Relaxed structures: NiAs

Biaxial strain was applied to NiAs in the (0001) plane. Positive strain is tensile. The atoms and the rest of the lattice relaxed, so that the only stress is the imposed one.

NiAs (P63/mmc), -0.8% biaxial strain in the (0001) plane, relaxed in PBE:
{"group": "P6_3/mmc", "cell": {"a": 3.618, "c": 5.085}, "sites": [["As", "2c", "1/3", "2/3", 0.25], ["Ni", "2a", 0, 0, 0]]}

NiAs (P63/mmc), -1.6% biaxial strain in the (0001) plane, relaxed in PBE:
{"group": "P6_3/mmc", "cell": {"a": 3.589, "c": 5.125}, "sites": [["As", "2c", "1/3", "2/3", 0.25], ["Ni", "2a", 0, 0, 0]]}

NiAs (P63/mmc), -2.4% biaxial strain in the (0001) plane, relaxed in PBE:
{"group": "P6_3/mmc", "cell": {"a": 3.56, "c": 5.169}, "sites": [["As", "2c", "1/3", "2/3", 0.25], ["Ni", "2a", 0, 0, 0]]}

NiAs (P63/mmc), -2.4% biaxial strain in the (0001) plane, other dimensions held, relaxed in PBE:
{"group": "P6_3/mmc", "cell": {"a": 3.56, "c": 5.047}, "sites": [["As", "2c", "1/3", "2/3", 0.25], ["Ni", "2a", 0, 0, 0]]}
